Relaxed structures: CdS2

In CdS2, one S atom in 16 was replaced by Se, Br or Sb. All runs used one cell of 24 atoms, in which the atoms and the lattice relaxed.

CdS2 (Pa-3), relaxed in r2SCAN (VASP):
{"group": "Pa-3", "cell": {"a": 6.349}, "sites": [["Cd", "4a", 0, 0, 0], ["S", "8c", 0.0943, 0.5943, 0.9057]]}

Se substituting for S in CdS2 (Pa-3), 1 in 16, relaxed in r2SCAN (VASP):
{"group": "R3", "cell": {"a": 9.017, "c": 22.035}, "sites": [["Cd", "3a", 0, 0, 0.4998], ["Cd", "3a", 0, 0, 0.9999], ["Cd", "9b", 0.1665, 0.8325, 0.3333], ["Cd", "9b", 0.1698, 0.8296, 0.8339], ["S", "3a", 0, 0, 0.204], ["S", "3a", 0, 0, 0.298], ["S", "3a", 0, 0, 0.6989], ["S", "9b", 0.0408, 0.2699, 0.5675], ["S", "9b", 0.0412, 0.2705, 0.0672], ["S", "9b", 0.1043, 0.7086, 0.0989], ["S", "9b", 0.1046, 0.7089, 0.5992], ["Se", "3a", 0, 0, 0.7995]]}

Se substituting for S in CdS2 (Pa-3), 1 in 16, relaxed in PBEsol (VASP):
{"group": "R3", "cell": {"a": 8.929, "c": 21.8}, "sites": [["Cd", "3a", 0, 0, 0.4996], ["Cd", "3a", 0, 0, 0], ["Cd", "9b", 0.1663, 0.8322, 0.3333], ["Cd", "9b", 0.1703, 0.8296, 0.8339], ["S", "3a", 0, 0, 0.2036], ["S", "3a", 0, 0, 0.2989], ["S", "3a", 0, 0, 0.6982], ["S", "9b", 0.0394, 0.269, 0.5673], ["S", "9b", 0.0398, 0.2699, 0.067], ["S", "9b", 0.1035, 0.7073, 0.0991], ["S", "9b", 0.1042, 0.7076, 0.5993], ["Se", "3a", 0, 0, 0.8002]]}

Br substituting for S in CdS2 (Pa-3), 1 in 16, spin-polarized, relaxed in r2SCAN (VASP):
{"group": "R3", "cell": {"a": 9.013, "c": 22.264}, "sites": [["Br", "3a", 0, 0, 0.8058], ["Cd", "3a", 0, 0, 0.501], ["Cd", "3a", 0, 0, 0.9994], ["Cd", "9b", 0.1679, 0.3368, 0.3334], ["Cd", "9b", 0.1696, 0.8226, 0.8356], ["S", "3a", 0, 0, 0.2074], ["S", "3a", 0, 0, 0.3004], ["S", "3a", 0, 0, 0.681], ["S", "9b", 0.0391, 0.2688, 0.0689], ["S", "9b", 0.0441, 0.2751, 0.5658], ["S", "9b", 0.1035, 0.7086, 0.0991], ["S", "9b", 0.1041, 0.7074, 0.5988]]}

Br substituting for S in CdS2 (Pa-3), 1 in 16, spin-polarized, relaxed in PBEsol (VASP):
{"group": "R3", "cell": {"a": 8.925, "c": 22.007}, "sites": [["Br", "3a", 0, 0, 0.3053], ["Cd", "3a", 0, 0, 0.0014], ["Cd", "3a", 0, 0, 0.4997], ["Cd", "9b", 0.168, 0.8306, 0.8336], ["Cd", "9b", 0.17, 0.8226, 0.3354], ["S", "3a", 0, 0, 0.1797], ["S", "3a", 0, 0, 0.7074], ["S", "3a", 0, 0, 0.8016], ["S", "9b", 0.0377, 0.2685, 0.5687], ["S", "9b", 0.0427, 0.2745, 0.0658], ["S", "9b", 0.1032, 0.7075, 0.5994], ["S", "9b", 0.1042, 0.7059, 0.0987]]}

Sb substituting for S in CdS2 (Pa-3), 1 in 16, spin-polarized, relaxed in r2SCAN (VASP):
{"group": "R3", "cell": {"a": 9.056, "c": 22.262}, "sites": [["Cd", "3a", 0, 0, 0.0001], ["Cd", "3a", 0, 0, 0.5008], ["Cd", "9b", 0.004, 0.5028, 0.4998], ["Cd", "9b", 0.0124, 0.5057, 0.9996], ["S", "3a", 0, 0, 0.2024], ["S", "3a", 0, 0, 0.2955], ["S", "3a", 0, 0, 0.8044], ["S", "9b", 0.0427, 0.7727, 0.0688], ["S", "9b", 0.0461, 0.7712, 0.5664], ["S", "9b", 0.1047, 0.3955, 0.1008], ["S", "9b", 0.1053, 0.3993, 0.5981], ["Sb", "3a", 0, 0, 0.6962]]}

Sb substituting for S in CdS2 (Pa-3), 1 in 16, spin-polarized, relaxed in PBEsol (VASP):
{"group": "R3", "cell": {"a": 8.966, "c": 22.004}, "sites": [["Cd", "3a", 0, 0, 0.499], ["Cd", "3a", 0, 0, 0.9996], ["Cd", "9b", 0.1674, 0.8298, 0.8336], ["Cd", "9b", 0.1723, 0.3469, 0.3336], ["S", "3a", 0, 0, 0.195], ["S", "3a", 0, 0, 0.7045], ["S", "3a", 0, 0, 0.7988], ["S", "9b", 0.0378, 0.2666, 0.0682], ["S", "9b", 0.041, 0.2705, 0.5657], ["S", "9b", 0.1042, 0.7113, 0.1001], ["S", "9b", 0.1046, 0.708, 0.5982], ["Sb", "3a", 0, 0, 0.3048]]}
